Relaxed structures: Hf2TiNi2

Films of Hf2TiNi2 with (001) faces were cut to different thicknesses. Each has the bulk's composition, and bare surfaces. Indices refer to the conventional cell of the ordered crystal (Immm). The in-plane lattice was held at the bulk's, and all atoms relaxed.

Hf2TiNi2 (Immm), relaxed in PBEsol:
{"group": "Immm", "cell": {"a": 3.288, "b": 5.791, "c": 8.418}, "sites": [["Hf", "4i", 0, 0, 0.295], ["Ni", "4g", 0, 0.2926, 0], ["Ti", "2b", 0, 0.5, 0.5]]}

The (001) surface of Hf2TiNi2 (Immm), 4.2 Å film, relaxed in r2SCAN:
5
Lattice="3.319 0 0 0 5.7681 0 0 0 16.4479" pbc="T T F"
Hf 0 0 6.728
Ni 1.66 1.221 8.224
Ti 0 2.884 8.224
Ni 1.66 4.547 8.224
Hf 0 0 9.72

The (001) surface of Hf2TiNi2 (Immm), 4.2 Å film, relaxed in PBEsol:
5
Lattice="3.2878 0 0 0 5.7921 0 0 0 16.4479" pbc="T T F"
Hf 0 0 6.732
Ni 1.644 1.215 8.224
Ti 0 2.896 8.224
Ni 1.644 4.577 8.224
Hf 0 0 9.716

The (001) surface of Hf2TiNi2 (Immm), 8.4 Å film, relaxed in r2SCAN:
10
Lattice="3.319 0 0 0 5.7681 0 0 0 20.6553" pbc="T T F"
Hf 0 0 6.779
Ti 0 2.884 8.035
Ni 1.66 1.201 8.227
Ni 1.66 4.568 8.227
Hf 0 0 10.064
Hf 1.66 2.884 10.591
Ni 0 1.684 12.429
Ni 0 4.085 12.429
Ti 1.66 0 12.62
Hf 1.66 2.884 13.876

The (001) surface of Hf2TiNi2 (Immm), 8.4 Å film, relaxed in PBEsol:
10
Lattice="3.2878 0 0 0 5.7921 0 0 0 20.6553" pbc="T T F"
Hf 0 0 6.829
Ti 0 2.896 8.012
Ni 1.644 1.198 8.281
Ni 1.644 4.594 8.281
Hf 0 0 10.108
Hf 1.644 2.896 10.547
Ni 0 1.698 12.375
Ni 0 4.094 12.375
Ti 1.644 0 12.643
Hf 1.644 2.896 13.827

The (001) surface of Hf2TiNi2 (Immm), 12.6 Å film, relaxed in r2SCAN:
15
Lattice="3.319 0 0 0 5.7681 0 0 0 24.8628" pbc="T T F"
Hf 0 0 6.701
Ti 0 2.884 8.056
Ni 1.66 1.202 8.16
Ni 1.66 4.566 8.16
Hf 0 0 9.934
Hf 1.66 2.884 10.636
Ti 1.66 0 12.431
Ni 0 1.684 12.431
Ni 0 4.084 12.431
Hf 1.66 2.884 14.227
Hf 0 0 14.929
Ni 1.66 1.202 16.703
Ni 1.66 4.566 16.703
Ti 0 2.884 16.807
Hf 0 0 18.162

The (001) surface of Hf2TiNi2 (Immm), 12.6 Å film, relaxed in PBEsol:
15
Lattice="3.2878 0 0 0 5.7921 0 0 0 24.8628" pbc="T T F"
Hf 0 0 6.779
Ti 0 2.896 8.123
Ni 1.644 1.198 8.242
Ni 1.644 4.594 8.242
Hf 0 0 9.992
Hf 1.644 2.896 10.66
Ti 1.644 0 12.431
Ni 0 1.699 12.431
Ni 0 4.093 12.431
Hf 1.644 2.896 14.203
Hf 0 0 14.87
Ni 1.644 1.198 16.621
Ni 1.644 4.594 16.621
Ti 0 2.896 16.74
Hf 0 0 18.084
